Relaxed structures: NbW2SnS8

One point defect at a time was put into NbW2SnS8: S vacancy (site 1 of 8); S vacancy (site 4 of 8); W vacancy (site 2 of 2). The perfect cell has 36 atoms. Its lattice was held, and the atoms relaxed.

A neutral S vacancy (site 1 of 8) in NbW2SnS8 (P3m1), 36-atom cell, relaxed in r2SCAN+rVV10:
{"group": "P31m", "cell": {"a": 5.734, "c": 24.641}, "sites": [["Nb", "1a", 0, 0, 0.8731], ["Nb", "2b", "1/3", "2/3", 0.8732], ["S", "1a", 0, 0, 0.0574], ["S", "1a", 0, 0, 0.1908], ["S", "1a", 0, 0, 0.568], ["S", "2b", "1/3", "2/3", 0.0574], ["S", "2b", "1/3", "2/3", 0.1908], ["S", "2b", "1/3", "2/3", 0.5633], ["S", "2b", "1/3", "2/3", 0.687], ["S", "3c", 0, 0.6665, 0.3154], ["S", "3c", 0, 0.6667, 0.9364], ["S", "3c", 0, 0.6667, 0.8096], ["S", "3c", 0, 0.667, 0.4386], ["Sn", "3c", 0, 0.6667, 0.1239], ["W", "1a", 0, 0, 0.377], ["W", "2b", "1/3", "2/3", 0.3771], ["W", "3c", 0, 0.6611, 0.6257]]}

A neutral S vacancy (site 1 of 8) in NbW2SnS8 (P3m1), 36-atom cell, relaxed in rVV10:
{"group": "P31m", "cell": {"a": 5.815, "c": 24.579}, "sites": [["Nb", "1a", 0, 0, 0.8733], ["Nb", "2b", "1/3", "2/3", 0.8735], ["S", "1a", 0, 0, 0.0555], ["S", "1a", 0, 0, 0.1921], ["S", "1a", 0, 0, 0.5677], ["S", "2b", "1/3", "2/3", 0.0555], ["S", "2b", "1/3", "2/3", 0.1921], ["S", "2b", "1/3", "2/3", 0.5624], ["S", "2b", "1/3", "2/3", 0.6884], ["S", "3c", 0, 0.6665, 0.3143], ["S", "3c", 0, 0.6668, 0.9375], ["S", "3c", 0, 0.6668, 0.809], ["S", "3c", 0, 0.6672, 0.4394], ["Sn", "3c", 0, 0.6667, 0.1236], ["W", "1a", 0, 0, 0.3768], ["W", "2b", "1/3", "2/3", 0.377], ["W", "3c", 0, 0.6599, 0.626]]}

A neutral S vacancy (site 4 of 8) in NbW2SnS8 (P3m1), 36-atom cell, relaxed in r2SCAN+rVV10:
{"group": "P31m", "cell": {"a": 5.734, "c": 24.641}, "sites": [["Nb", "3c", 0, 0.3707, 0.8767], ["S", "1a", 0, 0, 0.3148], ["S", "1a", 0, 0, 0.438], ["S", "1a", 0, 0, 0.9178], ["S", "2b", "1/3", "2/3", 0.3149], ["S", "2b", "1/3", "2/3", 0.438], ["S", "2b", "1/3", "2/3", 0.8106], ["S", "2b", "1/3", "2/3", 0.9425], ["S", "3c", 0, 0.3285, 0.0582], ["S", "3c", 0, 0.3329, 0.6866], ["S", "3c", 0, 0.3335, 0.5634], ["S", "3c", 0, 0.3372, 0.1914], ["Sn", "1a", 0, 0, 0.1265], ["Sn", "2b", "1/3", "2/3", 0.1239], ["W", "1a", 0, 0, 0.6249], ["W", "2b", "1/3", "2/3", 0.625], ["W", "3c", 0, 0.3334, 0.3764]]}

A neutral S vacancy (site 4 of 8) in NbW2SnS8 (P3m1), 36-atom cell, relaxed in rVV10:
{"group": "P31m", "cell": {"a": 5.815, "c": 24.579}, "sites": [["Nb", "3c", 0, 0.3728, 0.8767], ["S", "1a", 0, 0, 0.3137], ["S", "1a", 0, 0, 0.4389], ["S", "1a", 0, 0, 0.9167], ["S", "2b", "1/3", "2/3", 0.3138], ["S", "2b", "1/3", "2/3", 0.4389], ["S", "2b", "1/3", "2/3", 0.8096], ["S", "2b", "1/3", "2/3", 0.9436], ["S", "3c", 0, 0.3247, 0.0564], ["S", "3c", 0, 0.3329, 0.6879], ["S", "3c", 0, 0.3335, 0.5628], ["S", "3c", 0, 0.3405, 0.1927], ["Sn", "1a", 0, 0, 0.128], ["Sn", "2b", "1/3", "2/3", 0.1229], ["W", "1a", 0, 0, 0.6252], ["W", "2b", "1/3", "2/3", 0.6254], ["W", "3c", 0, 0.3334, 0.3764]]}

A neutral W vacancy (site 2 of 2) in NbW2SnS8 (P3m1), 36-atom cell, relaxed in r2SCAN+rVV10:
35
Lattice="4.9658 -2.867 0 4.9658 2.867 0 0 0 24.6407" pbc="T T T"
S 6.616 -1.911 1.54
S 4.96 0.956 1.54
S 8.271 0.956 1.54
Nb 4.96 -0.956 3.099
Nb 8.271 -0.956 3.099
Nb 6.616 1.911 3.099
S 6.616 -1.911 4.665
S 4.96 0.956 4.665
S 8.271 0.956 4.665
S 4.96 -0.956 7.745
S 8.271 -0.956 7.745
S 6.616 1.911 7.746
W 6.616 -1.912 9.262
W 4.96 0.956 9.262
W 8.27 0.956 9.262
S 4.96 -0.956 10.774
S 8.271 -0.956 10.778
S 6.616 1.911 10.782
S 3.453 -1.922 13.878
S 6.551 -1.777 13.878
S 4.877 0.833 13.878
W 8.271 -0.956 15.04
W 4.96 -0.956 15.687
S 6.678 -1.774 16.855
S 8.359 0.834 16.855
S 4.811 0.941 16.855
S 4.96 -0.956 19.901
S 8.271 -0.956 19.903
S 6.616 1.911 19.895
Sn 6.615 -1.911 21.547
Sn 4.961 0.955 21.547
Sn 8.271 0.956 21.547
S 4.96 -0.956 23.19
S 8.271 -0.956 23.19
S 6.616 1.911 23.186

A neutral W vacancy (site 2 of 2) in NbW2SnS8 (P3m1), 36-atom cell, relaxed in rVV10:
35
Lattice="5.0358 -2.9074 0 5.0358 2.9074 0 0 0 24.5792" pbc="T T T"
S 6.709 -1.938 1.505
S 5.03 0.969 1.505
S 8.388 0.969 1.505
Nb 5.03 -0.969 3.08
Nb 8.388 -0.969 3.08
Nb 6.709 1.938 3.08
S 6.709 -1.938 4.665
S 5.03 0.969 4.665
S 8.388 0.969 4.665
S 5.03 -0.969 7.698
S 8.388 -0.969 7.697
S 6.709 1.938 7.699
W 6.71 -1.939 9.235
W 5.03 0.97 9.235
W 8.387 0.969 9.235
S 5.03 -0.969 10.768
S 8.388 -0.969 10.77
S 6.709 1.938 10.777
S 3.494 -1.946 13.83
S 6.645 -1.81 13.83
S 4.952 0.85 13.83
W 8.388 -0.969 14.998
W 5.03 -0.969 15.667
S 6.769 -1.805 16.845
S 8.473 0.851 16.845
S 4.885 0.955 16.845
S 5.03 -0.969 19.819
S 8.388 -0.969 19.816
S 6.709 1.938 19.808
Sn 6.708 -1.938 21.499
Sn 5.031 0.969 21.499
Sn 8.388 0.97 21.499
S 5.03 -0.969 23.18
S 8.388 -0.969 23.178
S 6.709 1.938 23.174
